Relaxed structures: In4AlPSb4

In In4AlPSb4, every Al atom was replaced by B or Ga. Each began in the structure of In4AlPSb4, and the atoms and the lattice relaxed within its symmetry.

In4AlPSb4 (R3m), relaxed in PBEsol:
{"group": "R3m", "cell": {"a": 4.467, "c": 54.807}, "sites": [["Al", "3a", 0, 0, 0.0002], ["In", "3a", 0, 0, 0.1962], ["In", "3a", 0, 0, 0.4], ["In", "3a", 0, 0, 0.5995], ["In", "3a", 0, 0, 0.8037], ["P", "3a", 0, 0, 0.1497], ["Sb", "3a", 0, 0, 0.3485], ["Sb", "3a", 0, 0, 0.5484], ["Sb", "3a", 0, 0, 0.7521], ["Sb", "3a", 0, 0, 0.9517]]}

In4BPSb4 (R3m), relaxed in PBEsol:
{"group": "R3m", "cell": {"a": 4.334, "c": 53.976}, "sites": [["B", "3a", 0, 0, 0.0009], ["In", "3a", 0, 0, 0.1975], ["In", "3a", 0, 0, 0.3973], ["In", "3a", 0, 0, 0.6039], ["In", "3a", 0, 0, 0.8031], ["P", "3a", 0, 0, 0.85], ["Sb", "3a", 0, 0, 0.0429], ["Sb", "3a", 0, 0, 0.2496], ["Sb", "3a", 0, 0, 0.4487], ["Sb", "3a", 0, 0, 0.656]]}

In4BPSb4 (R3m), relaxed in r2SCAN:
{"group": "R3m", "cell": {"a": 4.368, "c": 54.207}, "sites": [["B", "3a", 0, 0, 0.0013], ["In", "3a", 0, 0, 0.1975], ["In", "3a", 0, 0, 0.3973], ["In", "3a", 0, 0, 0.6036], ["In", "3a", 0, 0, 0.8029], ["P", "3a", 0, 0, 0.8499], ["Sb", "3a", 0, 0, 0.0433], ["Sb", "3a", 0, 0, 0.2496], ["Sb", "3a", 0, 0, 0.4489], ["Sb", "3a", 0, 0, 0.6557]]}

In4BPSb4 (R3m), relaxed in HSE06:
{"group": "R3m", "cell": {"a": 4.356, "c": 54.133}, "sites": [["B", "3a", 0, 0, 0.0014], ["In", "3a", 0, 0, 0.1976], ["In", "3a", 0, 0, 0.3972], ["In", "3a", 0, 0, 0.6036], ["In", "3a", 0, 0, 0.8028], ["P", "3a", 0, 0, 0.8499], ["Sb", "3a", 0, 0, 0.0433], ["Sb", "3a", 0, 0, 0.2497], ["Sb", "3a", 0, 0, 0.4488], ["Sb", "3a", 0, 0, 0.6558]]}

In4GaPSb4 (R3m), relaxed in PBEsol:
{"group": "R3m", "cell": {"a": 4.461, "c": 54.795}, "sites": [["Ga", "3a", 0, 0, 0.0002], ["In", "3a", 0, 0, 0.1962], ["In", "3a", 0, 0, 0.3999], ["In", "3a", 0, 0, 0.5996], ["In", "3a", 0, 0, 0.8036], ["P", "3a", 0, 0, 0.1497], ["Sb", "3a", 0, 0, 0.3484], ["Sb", "3a", 0, 0, 0.5485], ["Sb", "3a", 0, 0, 0.752], ["Sb", "3a", 0, 0, 0.9519]]}
